Relaxed structures: GaB4As3PSb

Hydrostatic pressure was applied to GaB4As3PSb. The atoms and the lattice relaxed at each pressure.

GaB4As3PSb (P1), at 3 GPa, relaxed in HSE06 (VASP):
10
Lattice="-3.9103 3.8891 2.4956 3.8966 -3.8906 2.4765 3.9219 3.9023 -2.4979" pbc="T T T"
As 2.241 3.017 -1.417
B 0.864 2.258 -0.058
B 5.497 0.835 0.095
P 1.685 0.863 1.069
Sb -0.009 3.89 1.243
As 4.759 2.253 1.398
B 3.035 1.559 2.317
Ga 0.035 0.031 2.433
B -1.617 3.128 2.64
As -0.862 1.665 3.905

GaB4As3PSb (P1), at 3 GPa, relaxed in PBEsol (VASP):
10
Lattice="-3.9086 3.8872 2.4961 3.8949 -3.8884 2.4764 3.9206 3.9004 -2.4979" pbc="T T T"
As 2.24 3.014 -1.418
B 0.867 2.254 -0.057
B 5.496 0.836 0.097
P 1.685 0.863 1.067
Sb -0.01 3.888 1.243
As 4.757 2.254 1.4
B 3.03 1.558 2.314
Ga 0.038 0.033 2.43
B -1.619 3.127 2.644
As -0.861 1.663 3.906

GaB4As3PSb (P1), at 3 GPa, relaxed in r2SCAN (VASP):
10
Lattice="-3.922 3.9005 2.5025 3.9084 -3.9018 2.4832 3.9335 3.9133 -2.5046" pbc="T T T"
As 2.252 3.028 -1.417
B 0.868 2.26 -0.058
B 5.516 0.838 0.097
P 1.687 0.863 1.075
Sb -0.009 3.902 1.246
As 4.771 2.264 1.397
B 3.042 1.566 2.321
Ga 0.036 0.031 2.439
B -1.625 3.138 2.65
As -0.862 1.665 3.912

GaB4As3PSb (P1), at 6 GPa, relaxed in HSE06 (VASP):
10
Lattice="-3.8819 3.8609 2.4784 3.8684 -3.8623 2.4593 3.8937 3.8741 -2.4806" pbc="T T T"
As 2.224 2.994 -1.409
B 0.859 2.242 -0.058
B 5.457 0.83 0.095
P 1.674 0.857 1.06
Sb -0.01 3.862 1.234
As 4.725 2.237 1.391
B 3.012 1.547 2.301
Ga 0.036 0.031 2.415
B -1.605 3.104 2.622
As -0.856 1.652 3.879

GaB4As3PSb (P1), at 6 GPa, relaxed in PBEsol (VASP):
10
Lattice="-3.8798 3.8586 2.4787 3.8662 -3.8596 2.459 3.8919 3.8718 -2.4804" pbc="T T T"
As 2.224 2.991 -1.409
B 0.861 2.238 -0.057
B 5.455 0.831 0.097
P 1.674 0.858 1.058
Sb -0.011 3.859 1.234
As 4.722 2.238 1.392
B 3.007 1.546 2.297
Ga 0.038 0.033 2.412
B -1.607 3.102 2.626
As -0.855 1.65 3.88

GaB4As3PSb (P1), at 6 GPa, relaxed in r2SCAN (VASP):
10
Lattice="-3.8935 3.8722 2.4851 3.8799 -3.8733 2.4656 3.9049 3.8849 -2.4869" pbc="T T T"
As 2.236 3.005 -1.408
B 0.862 2.244 -0.058
B 5.476 0.833 0.097
P 1.675 0.858 1.066
Sb -0.01 3.873 1.238
As 4.737 2.248 1.39
B 3.019 1.554 2.304
Ga 0.036 0.032 2.422
B -1.614 3.114 2.632
As -0.856 1.653 3.885

GaB4As3PSb (P1), at 12 GPa, relaxed in HSE06 (VASP):
10
Lattice="-3.8324 3.8115 2.4487 3.819 -3.8127 2.4294 3.8445 3.8248 -2.4505" pbc="T T T"
As 2.195 2.954 -1.394
B 0.85 2.215 -0.059
B 5.387 0.822 0.096
P 1.654 0.848 1.044
Sb -0.01 3.812 1.219
As 4.666 2.21 1.377
B 2.973 1.527 2.272
Ga 0.036 0.032 2.385
B -1.584 3.062 2.592
As -0.846 1.631 3.835

GaB4As3PSb (P1), at 12 GPa, relaxed in PBEsol (VASP):
10
Lattice="-3.829 3.8081 2.4483 3.8156 -3.8089 2.4287 3.8415 3.8214 -2.4497" pbc="T T T"
As 2.194 2.951 -1.393
B 0.852 2.21 -0.058
B 5.382 0.823 0.098
P 1.653 0.848 1.042
Sb -0.011 3.809 1.219
As 4.662 2.21 1.379
B 2.967 1.526 2.268
Ga 0.039 0.034 2.381
B -1.585 3.059 2.596
As -0.845 1.628 3.835

GaB4As3PSb (P1), at 12 GPa, relaxed in r2SCAN (VASP):
10
Lattice="-3.8429 3.8219 2.4543 3.8296 -3.8229 2.435 3.8547 3.8347 -2.4559" pbc="T T T"
As 2.206 2.964 -1.392
B 0.853 2.216 -0.059
B 5.404 0.824 0.097
P 1.655 0.848 1.05
Sb -0.01 3.822 1.222
As 4.677 2.219 1.376
B 2.979 1.534 2.275
Ga 0.036 0.033 2.39
B -1.592 3.071 2.601
As -0.847 1.631 3.84
